Relaxed structures: K2TaNbO6

In K2TaNbO6, a fraction x of the K atoms was replaced by Na. Every composition used one cell of 10 atoms with 2 of these sites, and the atoms and the lattice relaxed.

K2TaNbO6 (P4mm), relaxed in PBE (VASP):
{"group": "P4mm", "cell": {"a": 5.675, "c": 4.105}, "sites": [["K", "2c", 0, 0.5, 0.5023], ["Nb", "1b", 0.5, 0.5, 0.983], ["O", "1a", 0, 0, 0.5269], ["O", "1b", 0.5, 0.5, 0.531], ["O", "4d", 0.2502, 0.2502, 0.0229], ["Ta", "1a", 0, 0, 0.9931]]}

Na2TaNbO6 (P4mm), unstable to distortion according to a learned potential, relaxed in PBE (VASP):
{"group": "P4mm", "cell": {"a": 5.6, "c": 4.043}, "sites": [["Na", "2c", 0, 0.5, 0.4615], ["Nb", "1b", 0.5, 0.5, 0.9892], ["O", "1a", 0, 0, 0.5296], ["O", "1b", 0.5, 0.5, 0.5313], ["O", "4d", 0.2504, 0.2504, 0.0393], ["Ta", "1a", 0, 0, 0.0003]]}
